Relaxed structures: GaSe

In GaSe, every Se atom was replaced by S or Te. Each began in the structure of GaSe, and the atoms and the lattice relaxed within its symmetry.

GaTe (R-3m), relaxed in rev-vdW-DF2 (Quantum ESPRESSO):
{"group": "R-3m", "cell": {"a": 4.118, "c": 25.06}, "sites": [["Ga", "6c", 0, 0, 0.0486], ["Te", "6c", 0, 0, 0.234]]}

GaTe (R-3m), held on the lattice of GaSe, relaxed in HSE06+D3 (VASP):
{"group": "R-3m", "cell": {"a": 3.772, "c": 24.534}, "sites": [["Ga", "6c", 0, 0, 0.0486], ["Te", "6c", 0, 0, 0.2289]]}

GaTe (R-3m), held on the lattice of GaSe, relaxed in rev-vdW-DF2 (Quantum ESPRESSO):
{"group": "R-3m", "cell": {"a": 3.8, "c": 23.995}, "sites": [["Ga", "6c", 0, 0, 0.0492], ["Te", "6c", 0, 0, 0.2266]]}

GaTe (R-3m), held on the lattice of GaSe, relaxed in r2SCAN+D3(BJ) (VASP):
{"group": "R-3m", "cell": {"a": 3.764, "c": 24.035}, "sites": [["Ga", "6c", 0, 0, 0.0487], ["Te", "6c", 0, 0, 0.2282]]}
